Relaxed structures: MnNbO2S2

In MnNbO2S2 at 8 GPa, every Mn atom was replaced by Fe or Co. Each began in the structure of MnNbO2S2, and the atoms and the lattice relaxed at 8 GPa within its symmetry.

FeNbO2S2 (Pm), at 8 GPa, spin-polarized, relaxed in PBEsol (VASP):
{"group": "Pm", "cell": {"a": 4.973, "b": 3.114, "c": 5.004, "beta": 91.19}, "sites": [["Fe", "1a", 0.0137, 0, 0.0228], ["Nb", "1b", 0.5195, 0.5, 0.4151], ["O", "1a", 0.308, 0, 0.282], ["O", "1b", 0.8319, 0.5, 0.2253], ["S", "1a", 0.6609, 0, 0.7578], ["S", "1b", 0.166, 0.5, 0.7971]]}

CoNbO2S2 (Pm), at 8 GPa, relaxed in PBEsol (VASP):
{"group": "Pm", "cell": {"a": 4.771, "b": 3.292, "c": 4.772, "beta": 91.96}, "sites": [["Co", "1a", 0.0252, 0, 0.9984], ["Nb", "1b", 0.369, 0.5, 0.4808], ["O", "1a", 0.3413, 0, 0.2585], ["O", "1b", 0.1962, 0.5, 0.8201], ["S", "1a", 0.7001, 0, 0.6962], ["S", "1b", 0.8683, 0.5, 0.246]]}
